Relaxed structures: Zr2Al3C4

In Zr2Al3C4, every Zr atom was replaced by Nb, Hf or Ta. Each began in the structure of Zr2Al3C4, and the atoms and the lattice relaxed within its symmetry.

Nb2Al3C4 (P63/mmc), relaxed in PBEsol (VASP):
{"group": "P6_3/mmc", "cell": {"a": 3.28, "c": 21.438}, "sites": [["Al", "2d", "1/3", "2/3", 0.75], ["Al", "4e", 0, 0, 0.1555], ["C", "2a", 0, 0, 0], ["C", "2b", 0, 0, 0.25], ["C", "4f", "1/3", "2/3", 0.6236], ["Nb", "4f", "1/3", "2/3", 0.0528]]}

Ta2Al3C4 (P63/mmc), held on the lattice of Zr2Al3C4, relaxed in r2SCAN (VASP):
{"group": "P6_3/mmc", "cell": {"a": 3.348, "c": 22.214}, "sites": [["Al", "2d", "1/3", "2/3", 0.75], ["Al", "4e", 0, 0, 0.1548], ["C", "2a", 0, 0, 0], ["C", "2b", 0, 0, 0.25], ["C", "4f", "1/3", "2/3", 0.623], ["Ta", "4f", "1/3", "2/3", 0.0511]]}

Ta2Al3C4 (P63/mmc), held on the lattice of Zr2Al3C4, relaxed in PBEsol (VASP):
{"group": "P6_3/mmc", "cell": {"a": 3.339, "c": 22.106}, "sites": [["Al", "2d", "1/3", "2/3", 0.75], ["Al", "4e", 0, 0, 0.1542], ["C", "2a", 0, 0, 0], ["C", "2b", 0, 0, 0.25], ["C", "4f", "1/3", "2/3", 0.6217], ["Ta", "4f", "1/3", "2/3", 0.0512]]}
